Relaxed structures: GeBiSbSe4

In GeBiSbSe4, every Sb atom was replaced by Ga or In. Each began in the structure of GeBiSbSe4, and the atoms and the lattice relaxed within its symmetry.

GeBiGaSe4 (I-4m2), unstable to distortion according to a learned potential, relaxed in PBEsol:
{"group": "I-4m2", "cell": {"a": 5.648, "c": 10.907}, "sites": [["Bi", "2b", 0, 0, 0.5], ["Ga", "2d", 0, 0.5, 0.75], ["Ge", "2a", 0, 0, 0], ["Se", "4e", 0, 0, 0.2394], ["Se", "4f", 0, 0.5, 0.5207]]}

GeBiInSe4 (I-4m2), unstable to distortion according to a learned potential, relaxed in PBEsol:
{"group": "I-4m2", "cell": {"a": 5.715, "c": 11.053}, "sites": [["Bi", "2b", 0, 0, 0.5], ["Ge", "2a", 0, 0, 0], ["In", "2d", 0, 0.5, 0.75], ["Se", "4e", 0, 0, 0.2405], ["Se", "4f", 0, 0.5, 0.5067]]}

GeBiGaSe4 (I-4m2), held on the lattice of GeBiSbSe4, relaxed in PBEsol:
{"group": "I-4m2", "cell": {"a": 5.711, "c": 11.281}, "sites": [["Bi", "2b", 0, 0, 0.5], ["Ga", "2d", 0, 0.5, 0.75], ["Ge", "2a", 0, 0, 0], ["Se", "4e", 0, 0, 0.241], ["Se", "4f", 0, 0.5, 0.5272]]}
